Relaxed structures: BaNb3O6

A uniaxial stress strained BaNb3O6 along [0001]. Positive strain is tensile. The atoms and the rest of the lattice relaxed, so that the only stress is the imposed one.

BaNb3O6 (R3m), -1% uniaxial strain along [0001], relaxed in PBEsol:
{"group": "R3m", "cell": {"a": 12.162, "c": 2.825}, "sites": [["Ba", "3a", 0, 0, 0.7061], ["Nb", "9b", 0.025, 0.5125, 0.9196], ["O", "18c", 0.0058, 0.2185, 0.7234]]}

BaNb3O6 (R3m), -0.5% uniaxial strain along [0001], relaxed in PBEsol:
{"group": "R3m", "cell": {"a": 12.156, "c": 2.84}, "sites": [["Ba", "3a", 0, 0, 0.2837], ["Nb", "9b", 0.1792, 0.3583, 0.4138], ["O", "18c", 0.1205, 0.448, 0.9449]]}

BaNb3O6 (R3m), +0.5% uniaxial strain along [0001], relaxed in PBEsol:
{"group": "R3m", "cell": {"a": 12.14, "c": 2.868}, "sites": [["Ba", "3a", 0, 0, 0.7182], ["Nb", "9b", 0.0249, 0.5124, 0.9212], ["O", "18c", 0.0059, 0.2189, 0.7206]]}

BaNb3O6 (R3m), +1% uniaxial strain along [0001], relaxed in PBEsol:
{"group": "R3m", "cell": {"a": 12.131, "c": 2.882}, "sites": [["Ba", "3a", 0, 0, 0.7179], ["Nb", "9b", 0.0249, 0.5124, 0.9222], ["O", "18c", 0.006, 0.219, 0.7202]]}

BaNb3O6 (R3m), +1% uniaxial strain along [0001], other dimensions held, relaxed in PBEsol:
{"group": "R3m", "cell": {"a": 12.146, "c": 2.882}, "sites": [["Ba", "3a", 0, 0, 0.2883], ["Nb", "9b", 0.1791, 0.3581, 0.4103], ["O", "18c", 0.1204, 0.4477, 0.9459]]}
